Computed properties of Zr2MoSn2Se10 (P3m1)

Zr2MoSn2Se10 was built from Zr2TiSn2Se10 (P3m1; itself made from SnSe2 by substitution) by replacing Ti by Mo.

We optimised the atoms and lattice with plane-wave r2SCAN+rVV10 in VASP, keeping the symmetry. We then ran the hybrid HSE06 (VASP) on the result. For comparison we relaxed it with rev-vdW-DF2 (VASP).

Computing times, on virtual CPUs of a shared Intel Xeon server
Method | k-points | One run
r2SCAN+rVV10 (VASP) | 10×10×1 | 4.2 min on 8 CPUs
rev-vdW-DF2 (VASP) | 10×10×1 | 2.1 min on 8 CPUs
v2-sregTM (VASP) | 10×10×1 | 5.4 min on 2 CPUs
HSE06 (VASP) | 10×10×1 | 89 min on 16 CPUs
One run is the wall time to compute the 15-atom cell from scratch, at fixed geometry with those k-points, plus any analysis of its bands, orbitals and charges, which differs between methods. HSE06 (VASP) takes its exact exchange from every second k-point along each axis.

A machine-learned potential finds that this structure, once disturbed, distorts and gains at least 25 meV per atom. HSE06 tends to make a metal's bands too wide and its moments too large, so a GGA is often nearer to measurement. The density of states is a broadened average over interpolated bands, and can be 20% or more from the value at the Fermi level itself.

Trigonal, P3m1 (No. 156), with a = 3.735 Å, c = 30.909 Å
Mo 1a (0, 0, 0.2008)
Se 1c (2/3, 1/3, 0.1531), 1b (1/3, 2/3, 0.0585), 1c (2/3, 1/3, 0.3437), 1b (1/3, 2/3, 0.2485), 1c (2/3, 1/3, 0.5453), 1b (1/3, 2/3, 0.4469), 1c (2/3, 1/3, 0.7484), 1b (1/3, 2/3, 0.6486), 1c (2/3, 1/3, 0.9544), 1b (1/3, 2/3, 0.8525)
Zr 1a (0, 0, 0.3954), 1a (0, 0, 0.5969)
Sn 1a (0, 0, 0.0064), 1a (0, 0, 0.8004)

Method | Formation energy (eV/atom) | Volume per atom (Å³) | Density of states within 0.4 eV of E_F (states/eV per atom)
r2SCAN+rVV10 | −0.852 | 24.89 | 0.24
HSE06 | n/a | n/a | 0.13
rev-vdW-DF2 | −0.719 | 24.55 | 0.31

It has no band gap in r2SCAN+rVV10. It has none in HSE06 either.